Relaxed structures: GaAl7As8

Biaxial strain was applied to GaAl7As8 in the (001) plane. Positive strain is tensile. The atoms and the rest of the lattice relaxed, so that the only stress is the imposed one.

GaAl7As8 (P-4m2), relaxed in r2SCAN (our DFT code):
{"group": "P-4m2", "cell": {"a": 8.033, "c": 5.671}, "sites": [["Al", "1b", 0.5, 0.5, 0], ["Al", "2g", 0, 0.5, 0.9993], ["Al", "4i", 0.2499, 0.2499, 0.5], ["As", "4j", 0, 0.2503, 0.2501], ["As", "4k", 0.2499, 0.5, 0.7497], ["Ga", "1a", 0, 0, 0]]}

GaAl7As8 (P-4m2), relaxed in PBEsol (our DFT code):
{"group": "P-4m2", "cell": {"a": 8.03, "c": 5.663}, "sites": [["Al", "1b", 0.5, 0.5, 0], ["Al", "2g", 0, 0.5, 0.9995], ["Al", "4i", 0.2498, 0.2498, 0.5], ["As", "4j", 0, 0.2501, 0.2499], ["As", "4k", 0.2499, 0.5, 0.7497], ["Ga", "1a", 0, 0, 0]]}

GaAl7As8 (P-4m2), relaxed in PBE (GPAW):
{"group": "P-4m2", "cell": {"a": 8.123, "c": 5.731}, "sites": [["Al", "1b", 0.5, 0.5, 0], ["Al", "2g", 0, 0.5, 0.9996], ["Al", "4i", 0.2502, 0.2502, 0.5], ["As", "4j", 0, 0.2513, 0.2514], ["As", "4k", 0.25, 0.5, 0.7501], ["Ga", "1a", 0, 0, 0]]}

GaAl7As8 (P-4m2), +1% biaxial strain in the (001) plane, relaxed in r2SCAN (our DFT code):
{"group": "P-4m2", "cell": {"a": 8.113, "c": 5.617}, "sites": [["Al", "1b", 0.5, 0.5, 0], ["Al", "2g", 0, 0.5, 0.9994], ["Al", "4i", 0.2499, 0.2499, 0.5], ["As", "4j", 0, 0.2503, 0.2503], ["As", "4k", 0.2499, 0.5, 0.7497], ["Ga", "1a", 0, 0, 0]]}

GaAl7As8 (P-4m2), +1% biaxial strain in the (001) plane, relaxed in PBEsol (our DFT code):
{"group": "P-4m2", "cell": {"a": 8.11, "c": 5.606}, "sites": [["Al", "1b", 0.5, 0.5, 0], ["Al", "2g", 0, 0.5, 0.9995], ["Al", "4i", 0.2498, 0.2498, 0.5], ["As", "4j", 0, 0.25, 0.25], ["As", "4k", 0.2499, 0.5, 0.7497], ["Ga", "1a", 0, 0, 0]]}

GaAl7As8 (P-4m2), +1% biaxial strain in the (001) plane, relaxed in PBE (GPAW):
{"group": "P-4m2", "cell": {"a": 8.205, "c": 5.677}, "sites": [["Al", "1b", 0.5, 0.5, 0], ["Al", "2g", 0, 0.5, 0.9996], ["Al", "4i", 0.2502, 0.2502, 0.5], ["As", "4j", 0, 0.2513, 0.2516], ["As", "4k", 0.25, 0.5, 0.7502], ["Ga", "1a", 0, 0, 0]]}

GaAl7As8 (P-4m2), +2% biaxial strain in the (001) plane, relaxed in r2SCAN (our DFT code):
{"group": "P-4m2", "cell": {"a": 8.194, "c": 5.562}, "sites": [["Al", "1b", 0.5, 0.5, 0], ["Al", "2g", 0, 0.5, 0.9994], ["Al", "4i", 0.2499, 0.2499, 0.5], ["As", "4j", 0, 0.2503, 0.2505], ["As", "4k", 0.2499, 0.5, 0.7498], ["Ga", "1a", 0, 0, 0]]}

GaAl7As8 (P-4m2), +2% biaxial strain in the (001) plane, relaxed in PBEsol (our DFT code):
{"group": "P-4m2", "cell": {"a": 8.19, "c": 5.547}, "sites": [["Al", "1b", 0.5, 0.5, 0], ["Al", "2g", 0, 0.5, 0.9996], ["Al", "4i", 0.2498, 0.2498, 0.5], ["As", "4j", 0, 0.25, 0.2502], ["As", "4k", 0.2499, 0.5, 0.7497], ["Ga", "1a", 0, 0, 0]]}

GaAl7As8 (P-4m2), +2% biaxial strain in the (001) plane, relaxed in PBE (GPAW):
{"group": "P-4m2", "cell": {"a": 8.286, "c": 5.621}, "sites": [["Al", "1b", 0.5, 0.5, 0], ["Al", "2g", 0, 0.5, 0.9997], ["Al", "4i", 0.2502, 0.2502, 0.5], ["As", "4j", 0, 0.2512, 0.2517], ["As", "4k", 0.25, 0.5, 0.7502], ["Ga", "1a", 0, 0, 0]]}

GaAl7As8 (P-4m2), +3% biaxial strain in the (001) plane, relaxed in r2SCAN (our DFT code):
{"group": "P-4m2", "cell": {"a": 8.274, "c": 5.505}, "sites": [["Al", "1b", 0.5, 0.5, 0], ["Al", "2g", 0, 0.5, 0.9994], ["Al", "4i", 0.2499, 0.2499, 0.5], ["As", "4j", 0, 0.2503, 0.2506], ["As", "4k", 0.2499, 0.5, 0.7498], ["Ga", "1a", 0, 0, 0]]}

GaAl7As8 (P-4m2), +3% biaxial strain in the (001) plane, relaxed in PBEsol (our DFT code):
{"group": "P-4m2", "cell": {"a": 8.271, "c": 5.487}, "sites": [["Al", "1b", 0.5, 0.5, 0], ["Al", "2g", 0, 0.5, 0.9997], ["Al", "4i", 0.2499, 0.2499, 0.5], ["As", "4j", 0, 0.2499, 0.2504], ["As", "4k", 0.2499, 0.5, 0.7497], ["Ga", "1a", 0, 0, 0]]}

GaAl7As8 (P-4m2), +3% biaxial strain in the (001) plane, relaxed in PBE (GPAW):
{"group": "P-4m2", "cell": {"a": 8.367, "c": 5.564}, "sites": [["Al", "1b", 0.5, 0.5, 0], ["Al", "2g", 0, 0.5, 0.9998], ["Al", "4i", 0.2503, 0.2503, 0.5], ["As", "4j", 0, 0.2512, 0.2519], ["As", "4k", 0.25, 0.5, 0.7502], ["Ga", "1a", 0, 0, 0]]}

GaAl7As8 (P-4m2), +3% biaxial strain in the (001) plane, other dimensions held, relaxed in r2SCAN (our DFT code):
{"group": "P-4m2", "cell": {"a": 8.274, "c": 5.671}, "sites": [["Al", "1b", 0.5, 0.5, 0], ["Al", "2g", 0, 0.5, 0.9994], ["Al", "4i", 0.2499, 0.2499, 0.5], ["As", "4j", 0, 0.2504, 0.2505], ["As", "4k", 0.2499, 0.5, 0.7498], ["Ga", "1a", 0, 0, 0]]}

GaAl7As8 (P-4m2), +3% biaxial strain in the (001) plane, other dimensions held, relaxed in PBEsol (our DFT code):
{"group": "P-4m2", "cell": {"a": 8.271, "c": 5.663}, "sites": [["Al", "1b", 0.5, 0.5, 0], ["Al", "2g", 0, 0.5, 0.9995], ["Al", "4i", 0.2499, 0.2499, 0.5], ["As", "4j", 0, 0.2501, 0.2502], ["As", "4k", 0.2499, 0.5, 0.7497], ["Ga", "1a", 0, 0, 0]]}

GaAl7As8 (P-4m2), +3% biaxial strain in the (001) plane, other dimensions held, relaxed in PBE (GPAW):
{"group": "P-4m2", "cell": {"a": 8.367, "c": 5.731}, "sites": [["Al", "1b", 0.5, 0.5, 0], ["Al", "2g", 0, 0.5, 0.9998], ["Al", "4i", 0.2503, 0.2503, 0.5], ["As", "4j", 0, 0.2513, 0.2517], ["As", "4k", 0.25, 0.5, 0.7502], ["Ga", "1a", 0, 0, 0]]}
